Relaxed structures from a DFT study of Au on C's site in C (Fd-3m)

They can include metastable forms and reference structures, such as a clean host or a free molecule. Learned potentials proposed many of the starting structures, and made any amorphous part.

A periodic cell (AuC279, charge -2, atomic moments summing to 0.7 μB), relaxed in r2SCAN:
280
Lattice="0 -7.1195 10.6792 -7.1195 -10.6792 0 10.6792 0 -7.1195" pbc="T T T"
C 9.302 -1.37 -6.696
Au 4.047 -10.207 -6.646
C 4.887 -7.56 -5.793
C 6.675 -5.782 -5.786
C 8.452 -4.009 -5.783
C 8.439 -0.443 -5.782
C 2.866 -9.146 -5.581
C 3.966 -8.418 -4.858
C 5.779 -6.676 -4.899
C 7.563 -4.896 -4.893
C 5.781 -3.117 -4.894
C 9.346 -3.117 -4.894
C 7.56 -1.335 -4.896
C 2.165 -10.205 -4.844
C 3.113 -11.126 -3.994
C 1.281 -9.348 -3.955
C 4.889 -9.35 -4.001
C 6.669 -7.568 -4.008
C 3.108 -7.526 -3.968
C 4.891 -5.781 -4.003
C 6.673 -4.004 -4.004
C 4.893 -2.228 -4.003
C 8.455 -2.224 -4.006
C 6.669 -0.447 -4.001
C 2.224 -12.014 -3.111
C 0.414 -10.232 -3.084
C 4.001 -10.233 -3.114
C 5.777 -8.457 -3.116
C 2.211 -8.448 -3.097
C 0.444 -6.671 -3.113
C 3.995 -6.654 -3.095
C 7.56 -6.678 -3.118
C 2.224 -4.891 -3.11
C 5.783 -4.894 -3.116
C 4.003 -3.115 -3.112
C 7.566 -3.115 -3.117
C 5.785 -1.338 -3.114
C 3.113 -12.909 -2.22
C -2.219 -11.126 -2.228
C 1.327 -11.125 -2.217
C 4.894 -11.121 -2.224
C -0.461 -9.345 -2.208
C 3.109 -9.343 -2.22
C 1.329 -7.56 -2.215
C 4.888 -7.56 -2.226
C -0.442 -5.782 -2.223
C 3.114 -5.772 -2.213
C 6.671 -5.786 -2.228
C 1.338 -4.005 -2.223
C 4.894 -4.004 -2.223
C 8.452 -4.006 -2.227
C 3.115 -2.224 -2.221
C 6.677 -2.228 -2.225
C 2.222 -13.796 -1.335
C 0.444 -12.016 -1.331
C 4.005 -12.006 -1.342
C -1.341 -10.233 -1.326
C 2.22 -10.233 -1.332
C 5.783 -10.232 -1.336
C 0.439 -8.451 -1.327
C 4 -8.453 -1.335
C 7.56 -8.455 -1.339
C -3.095 -8.447 -1.343
C -1.328 -6.669 -1.334
C 2.222 -6.67 -1.329
C 5.776 -6.677 -1.341
C 0.448 -4.893 -1.333
C 4.004 -4.891 -1.328
C 7.564 -4.897 -1.339
C 2.226 -3.115 -1.328
C 5.789 -3.117 -1.335
C 4.01 -1.335 -1.332
C 3.114 -14.681 -0.451
C 4.893 -12.888 -0.462
C 6.662 -7.564 -0.458
C 8.45 -5.786 -0.452
C 1.332 -12.907 -0.444
C -3.992 -11.125 -0.444
C -0.446 -11.125 -0.442
C 3.111 -11.122 -0.447
C -2.223 -9.344 -0.44
C 1.332 -9.342 -0.442
C 4.89 -9.343 -0.447
C -0.445 -7.561 -0.44
C 3.113 -7.563 -0.443
C -3.962 -7.521 -0.446
C -2.211 -5.77 -0.444
C 1.336 -5.783 -0.44
C 4.894 -5.786 -0.445
C -0.44 -4.004 -0.443
C 3.124 -4.008 -0.438
C 6.677 -4.009 -0.446
C 1.34 -2.23 -0.435
C 4.903 -2.232 -0.443
C 0.446 -13.797 0.446
C 4.007 -13.764 0.413
C -1.331 -12.016 0.447
C 2.221 -12.011 0.443
C 5.785 -12.007 0.439
C -3.112 -10.235 0.448
C 0.443 -10.233 0.446
C 4.001 -10.234 0.442
C -1.334 -8.452 0.448
C 2.223 -8.453 0.446
C 5.778 -8.457 0.44
C -4.85 -8.412 0.406
C 0.446 -6.672 0.449
C 4.004 -6.677 0.445
C 7.544 -6.682 0.421
C -3.089 -6.649 0.44
C -1.327 -4.889 0.445
C 2.228 -4.897 0.449
C 5.791 -4.906 0.445
C 9.345 -4.897 0.441
C 0.45 -3.116 0.449
C 4.037 -3.146 0.453
C 2.281 -1.388 0.483
C 1.335 -14.687 1.335
C -3.952 -12.955 1.335
C -0.443 -12.906 1.336
C 3.112 -12.897 1.327
C -2.218 -11.126 1.338
C 1.332 -11.122 1.334
C 4.89 -11.123 1.331
C -3.998 -9.349 1.335
C -0.445 -9.342 1.337
C 3.112 -9.344 1.333
C 6.665 -9.347 1.331
C -2.22 -7.559 1.336
C 1.335 -7.564 1.337
C 4.892 -7.567 1.333
C 8.415 -7.563 1.294
C -0.443 -5.784 1.339
C 3.117 -5.787 1.337
C 6.674 -5.791 1.328
C 10.238 -5.783 1.322
C 1.339 -4.012 1.341
C 4.912 -4.023 1.333
C -0.439 -2.234 1.339
C -5.561 -11.366 1.56
C 4.039 -15.523 2.167
C -1.33 -13.8 2.226
C 2.225 -13.792 2.224
C -3.093 -12.024 2.234
C 0.444 -12.012 2.224
C 4.001 -12.013 2.221
C -1.333 -10.233 2.227
C 2.223 -10.234 2.223
C 5.778 -10.239 2.221
C -3.114 -8.457 2.223
C 0.446 -8.454 2.226
C 4.003 -8.457 2.223
C 7.547 -8.462 2.217
C -1.333 -6.675 2.227
C 2.226 -6.677 2.227
C 5.784 -6.679 2.222
C 9.3 -6.696 2.184
C 0.447 -4.899 2.229
C 4.011 -4.904 2.227
C 7.561 -4.899 2.224
C 2.236 -3.137 2.236
C -6.639 -12.07 2.28
C -4.848 -10.274 2.273
C 1.321 -16.463 3.113
C -0.448 -14.681 3.112
C 3.112 -14.678 3.112
C -2.216 -12.906 3.118
C 1.328 -12.899 3.113
C 4.89 -12.902 3.111
C -0.446 -11.122 3.116
C 3.112 -11.124 3.112
C 6.662 -11.135 3.114
C 8.415 -9.382 3.118
C -2.22 -9.344 3.12
C 1.335 -9.344 3.114
C 4.892 -9.347 3.112
C -0.443 -7.564 3.117
C 3.116 -7.567 3.114
C 6.668 -7.568 3.112
C -2.228 -5.788 3.116
C 1.337 -5.788 3.118
C 4.896 -5.79 3.114
C -0.445 -4.013 3.122
C 3.121 -4.017 3.12
C -5.788 -12.957 3.167
C -3.958 -11.124 3.161
C -1.335 -15.575 4.002
C 2.165 -15.528 4.033
C -3.11 -13.796 4.006
C 0.415 -13.767 4.006
C 3.999 -13.793 4
C -4.886 -12.023 4.024
C -1.337 -12.008 4.01
C 2.222 -12.012 4.003
C 5.777 -12.019 4.002
C 7.542 -10.256 4.003
C -3.09 -10.236 4.032
C 0.446 -10.234 4.004
C 4.003 -10.236 4.002
C -1.333 -8.455 4.005
C 2.226 -8.457 4.004
C 5.782 -8.459 4.003
C 0.447 -6.677 4.006
C 4.008 -6.679 4.004
C 7.559 -6.675 4.002
C -1.336 -4.9 4.005
C 2.229 -4.904 4.011
C 0.448 -3.148 4.036
C -0.448 -16.464 4.89
C -2.223 -14.684 4.892
C 1.283 -14.637 4.888
C -4 -12.907 4.902
C -0.458 -12.89 4.892
C 3.11 -12.899 4.894
C -2.214 -11.118 4.908
C 1.334 -11.124 4.893
C 4.891 -11.126 4.894
C 6.667 -9.35 4.896
C -4.004 -9.343 4.896
C -0.443 -9.345 4.895
C 3.115 -9.347 4.893
C -2.227 -7.566 4.892
C 1.338 -7.567 4.894
C 4.896 -7.569 4.892
C -0.445 -5.788 4.895
C 3.119 -5.79 4.894
C 1.335 -4.023 4.91
C -3.108 -15.575 5.778
C 0.424 -15.565 5.791
C -4.89 -13.795 5.784
C -1.34 -13.789 5.785
C 2.212 -13.777 5.789
C -3.111 -12.013 5.79
C 0.44 -12.013 5.782
C 4.002 -12.013 5.784
C -1.329 -10.238 5.789
C 2.225 -10.236 5.783
C 0.447 -8.456 5.783
C 4.006 -8.459 5.782
C -1.336 -6.677 5.781
C 2.229 -6.678 5.783
C 5.791 -6.675 5.775
C 0.448 -4.904 5.79
C -2.208 -16.466 6.658
C -3.999 -14.682 6.666
C -0.453 -14.679 6.677
C -2.225 -12.903 6.676
C 1.332 -12.896 6.677
C -4.005 -11.121 6.673
C -0.441 -11.13 6.669
C 3.114 -11.123 6.676
C -2.226 -9.346 6.669
C 1.337 -9.348 6.671
C -0.445 -7.567 6.67
C 3.123 -7.567 6.668
C 1.338 -5.79 6.672
C -3.082 -17.351 7.533
C -4.883 -15.568 7.542
C 0.446 -10.253 7.55
C -1.341 -8.46 7.55
C -1.335 -15.57 7.565
C -3.112 -13.792 7.563
C -1.333 -12.016 7.563
C -3.116 -10.234 7.562
C 2.227 -8.454 7.563
C 0.448 -6.678 7.561
C -3.952 -16.468 8.402
C -5.788 -14.634 8.401
C -4.003 -12.896 8.449
C -0.442 -9.377 8.421
C 1.339 -7.561 8.447
C -2.217 -14.679 8.453
C -2.225 -11.127 8.452
C -4.838 -17.32 9.288
C -4.889 -13.775 9.332
C -3.114 -12.012 9.341
C -1.339 -10.246 9.34
C 0.424 -8.486 9.313
C -5.565 -16.249 9.988
C -0.643 -7.737 10.053

A periodic cell (AuC279, atomic moments summing to 2.2 μB), relaxed in r2SCAN:
280
Lattice="0 -7.1195 10.6792 -7.1195 -10.6792 0 10.6792 0 -7.1195" pbc="T T T"
Au 4.004 -10.235 -6.674
C 9.294 -1.386 -6.697
C 4.892 -7.55 -5.786
C 6.676 -5.779 -5.784
C 8.451 -4.008 -5.784
C 8.441 -0.445 -5.786
C 2.903 -9.134 -5.574
C 5.783 -6.669 -4.894
C 7.564 -4.894 -4.893
C 5.781 -3.115 -4.894
C 9.345 -3.119 -4.894
C 7.56 -1.336 -4.895
C 2.174 -10.212 -4.844
C 3.981 -8.403 -4.845
C 3.115 -11.122 -3.991
C 1.291 -9.341 -3.961
C 4.891 -9.344 -3.993
C 6.672 -7.564 -4.006
C 3.11 -7.52 -3.961
C 4.893 -5.776 -4.001
C 6.675 -4.002 -4.005
C 4.893 -2.225 -4.003
C 8.455 -2.224 -4.006
C 6.671 -0.446 -4.001
C 2.224 -12.014 -3.111
C 0.423 -10.232 -3.091
C 4.003 -10.232 -3.108
C 5.782 -8.453 -3.113
C 2.214 -8.444 -3.095
C 0.444 -6.67 -3.112
C 7.562 -6.675 -3.117
C 4 -6.65 -3.094
C 2.225 -4.889 -3.109
C 5.785 -4.89 -3.115
C 4.004 -3.113 -3.112
C 7.566 -3.114 -3.116
C 5.785 -1.337 -3.114
C 3.114 -12.908 -2.221
C -2.22 -11.124 -2.227
C 1.33 -11.124 -2.218
C 4.895 -11.123 -2.223
C -0.456 -9.343 -2.211
C 3.11 -9.34 -2.218
C 1.33 -7.558 -2.213
C 4.889 -7.559 -2.223
C -0.443 -5.782 -2.224
C 3.115 -5.771 -2.211
C 6.672 -5.783 -2.228
C 1.336 -4.006 -2.225
C 4.895 -4.002 -2.222
C 8.454 -4.004 -2.228
C 3.115 -2.223 -2.222
C 6.677 -2.224 -2.225
C 2.223 -13.795 -1.336
C 0.445 -12.015 -1.331
C 4.004 -12.009 -1.339
C -1.338 -10.233 -1.328
C 2.221 -10.233 -1.332
C 5.783 -10.232 -1.335
C 0.441 -8.451 -1.327
C 4.001 -8.452 -1.333
C 7.559 -8.455 -1.34
C -3.097 -8.445 -1.342
C -1.33 -6.669 -1.334
C 2.223 -6.669 -1.327
C 5.777 -6.674 -1.341
C 0.447 -4.895 -1.334
C 4.005 -4.889 -1.328
C 7.564 -4.894 -1.34
C 2.226 -3.116 -1.332
C 5.789 -3.115 -1.335
C 4.01 -1.335 -1.333
C 3.114 -14.682 -0.45
C 4.894 -12.892 -0.457
C 6.66 -7.564 -0.458
C 8.45 -5.786 -0.453
C 1.334 -12.905 -0.443
C -3.99 -11.122 -0.442
C -0.445 -11.124 -0.442
C 3.112 -11.122 -0.446
C -2.221 -9.341 -0.442
C 1.333 -9.342 -0.442
C 4.89 -9.344 -0.447
C -0.445 -7.561 -0.441
C 3.112 -7.562 -0.442
C -3.962 -7.52 -0.447
C -2.213 -5.772 -0.445
C 1.335 -5.783 -0.44
C 4.894 -5.785 -0.444
C -0.444 -4.007 -0.446
C 3.12 -4.006 -0.439
C 6.677 -4.007 -0.446
C 1.335 -2.237 -0.441
C 4.902 -2.229 -0.444
C 0.447 -13.797 0.445
C 4.006 -13.772 0.422
C -1.33 -12.016 0.447
C 2.223 -12.012 0.444
C 5.784 -12.009 0.44
C -3.107 -10.234 0.448
C 0.445 -10.233 0.447
C 4.001 -10.234 0.443
C -1.333 -8.451 0.448
C 2.224 -8.454 0.447
C 5.777 -8.457 0.439
C -4.845 -8.403 0.423
C -3.093 -6.652 0.443
C 0.446 -6.673 0.449
C 4.004 -6.675 0.446
C 7.543 -6.68 0.42
C -1.33 -4.89 0.446
C 2.227 -4.897 0.449
C 5.79 -4.902 0.445
C 9.344 -4.896 0.44
C 0.448 -3.121 0.447
C 4.029 -3.136 0.45
C 2.276 -1.384 0.469
C 1.336 -14.686 1.335
C -3.96 -12.947 1.34
C -0.442 -12.906 1.336
C 3.113 -12.899 1.329
C -2.217 -11.126 1.339
C 1.334 -11.122 1.334
C 4.89 -11.123 1.332
C -3.992 -9.345 1.335
C -0.444 -9.343 1.336
C 3.113 -9.344 1.335
C 6.663 -9.349 1.328
C -2.22 -7.559 1.337
C 1.335 -7.564 1.337
C 4.892 -7.566 1.333
C 8.411 -7.569 1.29
C -0.443 -5.783 1.338
C 3.116 -5.787 1.337
C 6.673 -5.79 1.33
C 10.235 -5.787 1.32
C 1.339 -4.011 1.34
C 4.907 -4.018 1.335
C -0.443 -2.238 1.335
C -5.574 -11.334 1.546
C 4.027 -15.524 2.174
C -1.33 -13.8 2.225
C 2.224 -13.79 2.223
C -3.095 -12.023 2.235
C 0.446 -12.012 2.224
C 4.001 -12.012 2.221
C -1.331 -10.233 2.227
C 2.224 -10.233 2.224
C 5.777 -10.238 2.222
C -3.111 -8.453 2.225
C 0.446 -8.454 2.226
C 4.003 -8.456 2.224
C 7.544 -8.466 2.214
C -1.332 -6.674 2.227
C 2.226 -6.676 2.226
C 5.783 -6.679 2.222
C 9.294 -6.698 2.173
C 0.447 -4.898 2.229
C 4.01 -4.903 2.227
C 7.563 -4.898 2.223
C 2.236 -3.135 2.236
C -6.652 -12.065 2.276
C -4.845 -10.255 2.275
C 1.323 -16.467 3.114
C -0.447 -14.683 3.114
C 3.115 -14.671 3.115
C -2.215 -12.908 3.118
C 1.331 -12.898 3.113
C 4.891 -12.9 3.111
C -0.444 -11.123 3.115
C 3.113 -11.123 3.113
C 6.661 -11.135 3.113
C 8.41 -9.388 3.111
C -2.219 -9.343 3.119
C 1.335 -9.344 3.114
C 4.891 -9.346 3.113
C -0.443 -7.564 3.116
C 3.115 -7.566 3.115
C 6.668 -7.569 3.111
C -2.226 -5.786 3.115
C 1.337 -5.788 3.117
C 4.896 -5.789 3.114
C -0.445 -4.011 3.12
C 3.121 -4.016 3.12
C -5.781 -12.948 3.159
C -3.962 -11.127 3.158
C -1.335 -15.575 4.003
C 2.175 -15.524 4.025
C -3.11 -13.797 4.006
C 0.425 -13.774 4.005
C 4.002 -13.786 4.004
C -4.885 -12.023 4.023
C -1.335 -12.01 4.008
C 2.223 -12.011 4.003
C 5.778 -12.017 4.004
C 7.541 -10.257 4.002
C -3.095 -10.235 4.025
C 0.446 -10.233 4.004
C 4.003 -10.235 4.004
C -1.332 -8.454 4.004
C 2.226 -8.455 4.004
C 5.781 -8.458 4.003
C 0.446 -6.676 4.005
C 4.006 -6.678 4.004
C 7.558 -6.676 4.002
C -1.336 -4.898 4.005
C 2.228 -4.902 4.009
C 0.448 -3.138 4.027
C -0.447 -16.463 4.893
C -2.223 -14.685 4.893
C 1.292 -14.642 4.897
C -3.999 -12.908 4.902
C -0.454 -12.896 4.892
C 3.111 -12.896 4.897
C -2.216 -11.122 4.904
C 1.334 -11.123 4.893
C 4.892 -11.124 4.895
C -4.004 -9.343 4.896
C -0.444 -9.345 4.893
C 3.115 -9.345 4.892
C 6.668 -9.349 4.894
C -2.227 -7.565 4.891
C 1.336 -7.566 4.893
C 4.896 -7.567 4.893
C -0.445 -5.787 4.894
C 3.118 -5.789 4.894
C 1.336 -4.018 4.906
C -3.109 -15.575 5.779
C 0.427 -15.565 5.793
C -4.891 -13.795 5.784
C -1.339 -13.791 5.785
C 2.215 -13.774 5.793
C -3.112 -12.015 5.789
C 0.441 -12.014 5.78
C 4.003 -12.009 5.787
C -1.33 -10.238 5.785
C 2.226 -10.234 5.782
C 0.446 -8.457 5.781
C 4.006 -8.456 5.782
C -1.337 -6.677 5.78
C 2.228 -6.678 5.782
C 5.789 -6.675 5.779
C 0.446 -4.902 5.788
C -2.213 -16.464 6.663
C -3.999 -14.682 6.666
C -0.452 -14.678 6.678
C -2.226 -12.905 6.675
C 1.331 -12.894 6.679
C -4.006 -11.123 6.672
C -0.443 -11.134 6.666
C 3.113 -11.12 6.677
C -2.229 -9.348 6.664
C 1.336 -9.348 6.669
C -0.447 -7.568 6.666
C 3.12 -7.566 6.669
C 1.338 -5.787 6.671
C -3.092 -17.352 7.543
C -4.885 -15.567 7.546
C 0.444 -10.254 7.544
C -1.344 -8.464 7.544
C -1.334 -15.571 7.565
C -3.114 -13.793 7.563
C -1.335 -12.018 7.561
C -3.118 -10.236 7.56
C 2.226 -8.455 7.561
C 0.445 -6.677 7.557
C -3.961 -16.461 8.412
C -5.782 -14.641 8.41
C -4.003 -12.896 8.449
C -2.229 -11.131 8.449
C -0.448 -9.387 8.411
C 1.334 -7.564 8.441
C -2.217 -14.678 8.453
C -4.844 -17.332 9.295
C -4.888 -13.776 9.334
C -3.116 -12.014 9.341
C -1.343 -10.252 9.335
C 0.424 -8.504 9.295
C -5.574 -16.254 10.024
C -0.655 -7.775 10.024

A periodic cell (AuC279, charge +2, atomic moments summing to 0.8 μB), relaxed in r2SCAN:
280
Lattice="0 -7.1195 10.6792 -7.1195 -10.6792 0 10.6792 0 -7.1195" pbc="T T T"
C 9.31 -1.372 -6.68
C 4.891 -7.541 -5.791
C 6.676 -5.778 -5.786
C 8.452 -4.011 -5.784
C 8.438 -0.443 -5.787
C 2.93 -9.171 -5.605
C 2.189 -10.228 -4.855
C 3.995 -8.416 -4.857
C 5.785 -6.667 -4.894
C 7.563 -4.895 -4.892
C 5.783 -3.115 -4.893
C 9.341 -3.125 -4.889
C 7.56 -1.338 -4.892
C 3.117 -11.129 -3.978
C 1.3 -9.332 -3.966
C 4.891 -9.348 -3.983
C 6.671 -7.565 -4.006
C 3.1 -7.528 -3.969
C 4.893 -5.777 -4.002
C 6.673 -4.003 -4.004
C 4.894 -2.225 -4.004
C 8.454 -2.226 -4.004
C 6.671 -0.445 -4.002
C 2.22 -12.018 -3.105
C 0.431 -10.236 -3.098
C 4.003 -10.234 -3.1
C 5.784 -8.452 -3.109
C 2.217 -8.446 -3.096
C 0.446 -6.671 -3.112
C 4.005 -6.659 -3.1
C 7.562 -6.675 -3.116
C 2.226 -4.891 -3.111
C 5.785 -4.893 -3.114
C 4.005 -3.114 -3.113
C 7.564 -3.115 -3.115
C 5.784 -1.338 -3.113
C 3.114 -12.909 -2.217
C -2.221 -11.122 -2.226
C 1.331 -11.124 -2.216
C 4.897 -11.124 -2.217
C -0.451 -9.341 -2.216
C 3.111 -9.341 -2.214
C 1.33 -7.558 -2.213
C 4.892 -7.561 -2.22
C -0.442 -5.782 -2.224
C 3.114 -5.777 -2.216
C 6.672 -5.785 -2.226
C 1.336 -4.007 -2.224
C 4.894 -4.003 -2.223
C 8.452 -4.005 -2.226
C 3.114 -2.224 -2.223
C 6.674 -2.226 -2.224
C 2.22 -13.794 -1.335
C 0.443 -12.016 -1.332
C 4.004 -12.008 -1.337
C -1.335 -10.233 -1.331
C 2.221 -10.233 -1.329
C 5.785 -10.232 -1.332
C 0.442 -8.452 -1.328
C 4.003 -8.452 -1.331
C 7.562 -8.454 -1.339
C -3.094 -8.443 -1.345
C -1.328 -6.67 -1.335
C 2.225 -6.671 -1.329
C 5.782 -6.674 -1.336
C 0.448 -4.897 -1.333
C 4.006 -4.893 -1.331
C 7.562 -4.894 -1.338
C 2.228 -3.12 -1.333
C 5.785 -3.115 -1.335
C 4.007 -1.336 -1.334
C 3.115 -14.68 -0.454
C 4.897 -12.889 -0.459
C 6.667 -7.566 -0.453
C -3.964 -7.518 -0.462
C 8.451 -5.785 -0.454
C 1.333 -12.904 -0.444
C -3.992 -11.117 -0.438
C -0.445 -11.124 -0.443
C 3.112 -11.122 -0.444
C -2.219 -9.34 -0.445
C 1.333 -9.342 -0.441
C 4.892 -9.343 -0.444
C -0.444 -7.561 -0.441
C 3.113 -7.563 -0.441
C -2.215 -5.774 -0.447
C 1.336 -5.785 -0.44
C 4.895 -5.786 -0.444
C -0.444 -4.012 -0.445
C 3.119 -4.01 -0.44
C 6.675 -4.006 -0.445
C 1.333 -2.247 -0.437
C 4.899 -2.227 -0.442
C 0.445 -13.795 0.445
C 4.004 -13.765 0.416
C -1.332 -12.015 0.446
C 2.221 -12.01 0.444
C 5.786 -12.006 0.439
Au -6.59 -10.231 0.441
C -3.106 -10.233 0.447
C 0.444 -10.232 0.447
C 4.002 -10.232 0.444
C -1.332 -8.452 0.447
C 2.224 -8.454 0.447
C 5.78 -8.455 0.442
C -4.855 -8.399 0.424
C -3.097 -6.654 0.444
C 0.446 -6.675 0.448
C 4.005 -6.676 0.446
C 7.551 -6.674 0.429
C -1.33 -4.895 0.447
C 2.228 -4.9 0.449
C 5.788 -4.899 0.444
C 9.341 -4.892 0.435
C 4.023 -3.134 0.449
C 0.447 -3.13 0.45
C 2.263 -1.387 0.468
C 1.335 -14.684 1.333
C -0.443 -12.905 1.335
C 3.114 -12.893 1.327
C -2.217 -11.127 1.339
C 1.333 -11.121 1.335
C 4.892 -11.121 1.331
C -3.994 -9.349 1.33
C -0.444 -9.343 1.337
C 3.113 -9.343 1.335
C 6.665 -9.349 1.328
C -2.221 -7.561 1.334
C 1.335 -7.564 1.337
C 4.893 -7.566 1.334
C 8.421 -7.578 1.297
C -0.444 -5.788 1.338
C 3.117 -5.789 1.338
C 6.673 -5.789 1.331
C 10.238 -5.78 1.308
C 1.34 -4.018 1.342
C 4.906 -4.016 1.338
C -0.441 -2.251 1.342
C -3.963 -12.949 1.354
C -5.599 -11.367 1.581
C 4.018 -15.502 2.151
C -1.329 -13.799 2.225
C 2.222 -13.784 2.219
C -3.095 -12.025 2.236
C 0.444 -12.011 2.223
C 4.003 -12.007 2.22
C -1.332 -10.233 2.226
C 2.224 -10.232 2.223
C 5.78 -10.236 2.222
C -3.114 -8.453 2.226
C 0.446 -8.454 2.226
C 4.004 -8.456 2.224
C 7.549 -8.462 2.217
C -1.334 -6.676 2.228
C 2.227 -6.678 2.227
C 5.784 -6.677 2.223
C 9.31 -6.681 2.186
C 0.446 -4.902 2.23
C 4.011 -4.903 2.227
C 7.563 -4.895 2.221
C 2.235 -3.142 2.242
C -6.662 -12.085 2.297
C -4.856 -10.254 2.279
C 1.32 -16.468 3.115
C -0.445 -14.685 3.114
C 3.118 -14.659 3.108
C -2.212 -12.911 3.121
C 1.332 -12.897 3.113
C 4.895 -12.892 3.109
C -0.443 -11.123 3.115
C 3.113 -11.12 3.112
C 6.668 -11.128 3.111
C 8.42 -9.381 3.102
C -2.221 -9.345 3.117
C 1.335 -9.344 3.114
C 4.893 -9.345 3.113
C -0.444 -7.565 3.115
C 3.116 -7.567 3.114
C 6.667 -7.569 3.111
C -2.227 -5.787 3.115
C 1.337 -5.79 3.117
C 4.897 -5.789 3.115
C -0.445 -4.016 3.122
C 3.124 -4.021 3.123
C -5.776 -12.962 3.173
C -3.964 -11.14 3.159
C -1.334 -15.575 4.002
C 2.192 -15.539 4.009
C -3.109 -13.799 4.007
C 0.433 -13.78 4.001
C 4.003 -13.778 4
C -4.885 -12.027 4.03
C -1.331 -12.013 4.008
C 2.223 -12.008 4.002
C 5.782 -12.011 4.003
C -3.098 -10.234 4.023
C 0.446 -10.233 4.003
C 4.004 -10.234 4.003
C 7.55 -10.249 4.007
C -1.334 -8.453 4.004
C 2.226 -8.456 4.003
C 5.782 -8.457 4.004
C 0.446 -6.677 4.005
C 4.008 -6.679 4.004
C 7.556 -6.676 4.003
C -1.338 -4.899 4.006
C 2.228 -4.905 4.01
C 0.444 -3.144 4.033
C -0.448 -16.463 4.894
C -2.22 -14.685 4.893
C 1.303 -14.648 4.906
C -3.995 -12.91 4.905
C -0.447 -12.899 4.895
C 3.112 -12.893 4.895
C -2.215 -11.126 4.902
C 1.335 -11.122 4.893
C 4.893 -11.121 4.894
C -4.004 -9.344 4.898
C -0.444 -9.345 4.892
C 3.115 -9.345 4.892
C 6.669 -9.347 4.894
C -2.227 -7.565 4.891
C 1.337 -7.567 4.892
C 4.895 -7.567 4.893
C -0.445 -5.787 4.893
C 3.12 -5.79 4.893
C 1.338 -4.02 4.907
C -3.108 -15.574 5.778
C 0.432 -15.567 5.791
C -4.89 -13.795 5.784
C -1.335 -13.792 5.784
C 2.218 -13.776 5.791
C -3.109 -12.014 5.789
C 0.444 -12.012 5.782
C 4.005 -12.009 5.786
C -1.33 -10.237 5.784
C 2.227 -10.234 5.782
C 0.446 -8.456 5.779
C 4.006 -8.457 5.782
C -1.337 -6.676 5.779
C 2.229 -6.677 5.78
C 5.788 -6.676 5.78
C 0.446 -4.901 5.786
C -2.214 -16.462 6.664
C -3.995 -14.679 6.663
C -0.449 -14.677 6.678
C -2.221 -12.903 6.674
C 1.331 -12.894 6.68
C -4.003 -11.122 6.673
C -0.444 -11.13 6.668
C 3.115 -11.121 6.676
C -2.229 -9.349 6.664
C 1.336 -9.346 6.668
C -0.447 -7.567 6.663
C 3.12 -7.565 6.667
C 1.339 -5.785 6.665
C -3.095 -17.353 7.544
C -4.884 -15.561 7.538
C -1.341 -8.462 7.546
C 0.446 -6.675 7.55
C -1.332 -15.571 7.564
C -3.109 -13.79 7.561
C -1.332 -12.017 7.562
C -3.115 -10.235 7.561
C 0.449 -10.248 7.551
C 2.228 -8.456 7.558
C -3.962 -16.448 8.409
C -2.214 -14.675 8.45
C -5.777 -14.626 8.394
C -3.999 -12.891 8.444
C -2.227 -11.13 8.448
C -0.457 -9.38 8.418
C 1.334 -7.56 8.432
C -4.852 -17.333 9.288
C -4.887 -13.767 9.328
C -3.113 -12.011 9.341
C -1.34 -10.25 9.337
C 0.437 -8.492 9.309
C -5.592 -16.217 9.985
C -0.63 -7.742 10.057
